Relaxed structures: UI2O8

In UI2O8, one O atom in 32 (site 2 of 4) was replaced by P, S or Cl. All runs used one cell of 44 atoms, in which the atoms and the lattice relaxed.

UI2O8 (P21/c), relaxed in PBEsol:
{"group": "P2_1/c", "cell": {"a": 4.162, "b": 16.078, "c": 5.753, "beta": 116.78}, "sites": [["I", "4e", 0.3802, 0.1628, 0.693], ["O", "4e", 0.1641, 0.6292, 0.7572], ["O", "4e", 0.1779, 0.0618, 0.2944], ["O", "4e", 0.4184, 0.063, 0.8791], ["O", "4e", 0.4602, 0.7331, 0.5304], ["U", "2a", 0, 0, 0]]}

UI2O8 (P21/c), relaxed in r2SCAN:
{"group": "P2_1/c", "cell": {"a": 4.248, "b": 16.586, "c": 5.73, "beta": 117.53}, "sites": [["I", "4e", 0.4016, 0.162, 0.7204], ["O", "4e", 0.1633, 0.6306, 0.7438], ["O", "4e", 0.1814, 0.0554, 0.3014], ["O", "4e", 0.4217, 0.0642, 0.8887], ["O", "4e", 0.444, 0.7262, 0.4963], ["U", "2a", 0, 0, 0]]}

P substituting for O (site 2 of 4) in UI2O8 (P21/c), 1 in 32, spin-polarized, relaxed in PBEsol:
44
Lattice="2.5395 -0.0554 -5.2371 5.7456 0.0994 5.3217 -4.226 -16.0061 -0.2606" pbc="T T T"
I -0.446 -10.706 -4.29
O 1.286 -7.012 -4.238
O 1.293 -10.069 -4.029
O 2.5 -2.143 -4.028
P -1.894 -14.673 -3.758
O -0.561 -11.641 -2.73
U 1.251 -8.008 -2.723
O 3.077 -4.245 -2.462
O -0.784 -7.01 -2.097
O 3.365 -7.015 -2.067
I 2.262 -13.366 -1.875
I -1.926 -13.216 -1.569
O 4.073 -0.875 -1.553
O 1.275 -5.941 -1.356
O -0.164 -13.815 -1.344
O 1.229 -8.988 -1.199
I 3.049 -5.436 -1.081
O 1.94 -14.994 -0.909
O -2.302 -14.89 -0.682
O 2.294 -12.233 -0.473
U -0.136 -15.975 -0.251
O -1.834 -12.312 0.146
O 1.837 -3.807 0.224
O 5.891 -3.78 0.173
O 2.022 -1.033 0.506
O 6.22 -1.037 0.511
I 1.083 -10.538 0.897
O 2.9 -6.969 1.04
O 2.853 -10.052 1.168
O -0.125 -15.076 1.313
O 4.119 -2.04 1.302
I 1.73 -2.596 1.555
I 5.88 -2.602 1.558
O 0.781 -8.959 1.889
O 4.942 -8.908 1.899
O 1.039 -11.735 2.275
U 2.903 -7.983 2.54
O 4.636 -4.17 2.809
O 1.472 -13.977 3.499
O 5.803 -1.014 3.561
O 2.862 -5.909 3.935
O 2.897 -9.007 4.028
I 4.614 -5.331 4.208
U 5.694 0 5.086

P substituting for O (site 2 of 4) in UI2O8 (P21/c), 1 in 32, spin-polarized, relaxed in r2SCAN:
44
Lattice="2.6196 -0.052 -5.2803 5.8468 0.0853 5.3269 -4.295 -16.3919 -0.2172" pbc="T T T"
O 1.337 -7.273 -4.264
I -0.446 -10.917 -4.178
O 2.62 -2.231 -4.135
O 1.294 -10.338 -3.993
P -1.909 -15.141 -3.697
O -0.578 -11.863 -2.663
U 1.303 -8.204 -2.737
O 3.189 -4.449 -2.607
O -0.772 -7.161 -2.141
O 3.464 -7.174 -2.113
I 2.358 -13.721 -1.759
O 4.166 -0.834 -1.563
I -1.914 -13.577 -1.383
O 1.354 -6.07 -1.422
O -0.166 -14.14 -1.258
O 1.275 -9.127 -1.206
I 3.112 -5.578 -1.214
O 1.995 -15.347 -0.871
O -2.316 -15.24 -0.592
O 2.353 -12.611 -0.363
U -0.101 -16.373 -0.213
O 1.911 -3.808 0.084
O 6.042 -3.812 0.057
O -1.879 -12.675 0.235
O 6.37 -1.094 0.445
O 2.094 -1.065 0.499
I 1.122 -10.791 1.022
O 2.94 -7.214 1.045
O 2.879 -10.309 1.225
O 4.255 -2.117 1.248
O -0.071 -15.532 1.359
I 1.757 -2.652 1.434
I 6.004 -2.657 1.426
O 0.781 -9.204 1.939
O 5.019 -9.153 1.93
O 1.041 -11.942 2.397
U 2.944 -8.17 2.555
O 4.761 -4.36 2.713
O 1.474 -14.285 3.602
O 5.935 -0.947 3.557
O 2.953 -6.038 3.894
O 2.942 -9.132 4.058
I 4.696 -5.492 4.1
U 5.795 -0.003 5.097

S substituting for O (site 2 of 4) in UI2O8 (P21/c), 1 in 32, relaxed in PBEsol:
44
Lattice="2.5792 -0.0524 -5.2872 5.7294 0.0712 5.3225 -4.1869 -15.9971 -0.1966" pbc="T T T"
I -0.452 -10.629 -4.308
O 1.326 -7.004 -4.23
O 1.307 -10.052 -4.057
O 2.559 -2.174 -4.097
S -1.841 -14.896 -3.728
O -0.535 -11.672 -2.828
U 1.296 -7.994 -2.716
O 3.123 -4.225 -2.445
O -0.749 -6.988 -2.09
O 3.406 -7.001 -2.073
I 2.315 -13.382 -1.816
I -1.843 -13.262 -1.565
O 4.08 -0.937 -1.581
O -0.078 -13.83 -1.356
O 1.319 -5.939 -1.347
O 1.269 -8.985 -1.203
I 3.091 -5.421 -1.077
O 1.998 -15.045 -0.944
O -2.193 -14.919 -0.7
O 2.278 -12.245 -0.417
O -1.829 -12.258 -0.006
U 4.127 -0.005 -0.035
O 5.909 -3.876 0.221
O 1.865 -3.837 0.246
O 6.245 -1.121 0.409
O 2.052 -1.047 0.507
I 1.087 -10.539 0.942
O 2.897 -6.959 1.068
O 2.861 -10.038 1.195
O -0.016 -15.079 1.313
O 4.149 -2.067 1.292
I 5.915 -2.618 1.531
I 1.751 -2.599 1.555
O 0.781 -8.953 1.924
O 4.939 -8.912 1.917
O 1.04 -11.718 2.322
U 2.892 -7.959 2.574
O 4.68 -4.144 2.885
O 5.817 -0.98 3.584
O 1.5 -13.914 3.708
O 2.882 -5.908 3.949
O 2.886 -8.975 4.068
I 4.639 -5.347 4.24
U 5.696 -0.01 5.119

S substituting for O (site 2 of 4) in UI2O8 (P21/c), 1 in 32, relaxed in r2SCAN:
44
Lattice="2.6603 -0.0503 -5.3318 5.8196 0.0703 5.3235 -4.2739 -16.3412 -0.1667" pbc="T T T"
O 1.359 -7.23 -4.261
I -0.443 -10.841 -4.215
O 2.677 -2.225 -4.178
O 1.305 -10.294 -4.03
S -1.845 -15.253 -3.721
O -0.554 -11.852 -2.744
U 1.335 -8.17 -2.742
O 3.215 -4.407 -2.591
O -0.742 -7.129 -2.127
O 3.497 -7.142 -2.126
I 2.383 -13.692 -1.74
O 4.169 -0.899 -1.589
I -1.863 -13.57 -1.425
O 1.39 -6.051 -1.415
O -0.114 -14.107 -1.284
O 1.314 -9.111 -1.223
I 3.146 -5.55 -1.212
O 2.023 -15.349 -0.933
O -2.243 -15.231 -0.652
O 2.322 -12.588 -0.341
U 4.22 -0.006 -0.046
O -1.895 -12.6 0.11
O 6.052 -3.874 0.092
O 1.919 -3.823 0.115
O 6.387 -1.142 0.369
O 2.115 -1.069 0.499
I 1.112 -10.76 1.048
O 2.927 -7.176 1.063
O 2.871 -10.272 1.237
O 4.277 -2.125 1.238
O 0 -15.474 1.339
I 6.028 -2.659 1.407
I 1.774 -2.642 1.446
O 5.007 -9.121 1.926
O 0.769 -9.166 1.955
O 1.035 -11.899 2.429
U 2.93 -8.129 2.573
O 4.779 -4.319 2.774
O 5.903 -0.926 3.609
O 1.471 -14.207 3.761
O 2.959 -6.017 3.905
O 2.931 -9.093 4.076
I 4.704 -5.482 4.131
U 5.784 0.008 5.138

Cl substituting for O (site 2 of 4) in UI2O8 (P21/c), 1 in 32, spin-polarized, relaxed in PBEsol:
44
Lattice="2.5744 -0.0752 -5.2843 5.7541 0.0988 5.336 -4.2059 -16.0803 -0.2826" pbc="T T T"
I -0.472 -10.65 -4.312
O 1.325 -7.046 -4.247
O 1.297 -10.11 -4.058
O 2.569 -2.196 -4.13
Cl -2.004 -14.985 -3.79
O -0.578 -11.706 -2.846
U 1.292 -8.023 -2.725
O 3.124 -4.256 -2.475
O -0.763 -7.023 -2.112
O 3.403 -7.033 -2.084
I 2.325 -13.467 -1.875
I -1.842 -13.324 -1.558
O 4.079 -0.937 -1.619
O -0.088 -13.925 -1.469
O 1.314 -5.96 -1.37
O 1.257 -9.012 -1.208
O 1.994 -15.155 -1.06
I 3.084 -5.444 -1.1
O -2.202 -14.989 -0.735
O 2.243 -12.359 -0.46
U 4.153 -0.027 -0.058
O -1.814 -12.327 -0.032
O 1.872 -3.853 0.224
O 5.919 -3.897 0.181
O 6.269 -1.152 0.37
O 2.072 -1.063 0.473
I 1.099 -10.556 0.935
O 2.897 -6.964 1.058
O 0.016 -15.186 1.205
O 2.876 -10.057 1.165
O 4.166 -2.092 1.258
I 1.766 -2.608 1.526
I 5.931 -2.643 1.503
O 0.788 -8.977 1.912
O 4.947 -8.912 1.902
O 1.063 -11.737 2.314
U 2.895 -7.959 2.568
O 4.679 -4.158 2.855
O 5.88 -1.033 3.47
O 1.512 -13.975 3.67
O 2.887 -5.919 3.939
O 2.893 -8.98 4.062
I 4.642 -5.347 4.223
U 5.729 -0.061 5.028
